Computed properties of AgHfS2 (R3m)

AgHfS2 was derived from LiZrS2 (R3m) by replacing Li by Ag, then replacing Zr by Hf.

We optimised the atoms and lattice with plane-wave PBE in Quantum ESPRESSO, keeping the symmetry. For comparison we relaxed it with the machine-learned potential SevenNet-l3i5, r2SCAN (our DFT code) and revPBE (VASP).

Computing times, on virtual CPUs of a shared Intel Xeon (Granite Rapids) server
Method | k-points | One run
PBE (Quantum ESPRESSO) | 11×11×11 | 1.8 min on 8 CPUs
revPBE (VASP) | 11×11×11 | not given
r2SCAN (our DFT code) | 11×11×11 | not given
SevenNet-l3i5 | n/a | under 1 s on 1 CPU
One run is the wall time to compute the 4-atom cell from scratch, at fixed geometry with those k-points, plus any analysis of its bands, orbitals and charges, which differs between methods.

A machine-learned potential finds that this structure, once disturbed, distorts and gains at least 64 meV per atom. The density of states is a broadened average over interpolated bands, and can be 20% or more from the value at the Fermi level itself. The formation energy's elemental references include the S8 molecule. The Fermi velocity is from interpolated bands, which at times puts it 10 to 20% too low.

The crystal is trigonal (R3m). Its primitive cell in extended XYZ format, in Å:
4
Lattice="1.7891 3.0988 0 -1.7891 3.0988 0 0 -2.0659 7.0133" pbc="T T T"
Ag 0 4.132 3.626
S 0 2.066 5.481
S 0 2.066 1.555
Hf 0 4.132 7.011

At 0 K, SevenNet-l3i5 finds a vibration that is very soft or unstable.

Property | PBE | SevenNet-l3i5 | r2SCAN | revPBE
Formation energy (eV/atom) | −0.917 | −0.917 | −1.099 | −0.852
Volume per atom (Å³) | 19.44 | 19.52 | 19.18 | 20.13
Density of states at E_F (states/eV per atom) | 0.41 | n/a | 0.37 | 0.44
Mean Fermi velocity (10⁵ m/s) | 4.9 | n/a | 5.1 | 4.6

It has no band gap in PBE, and the states at the Fermi level are mainly Hf d.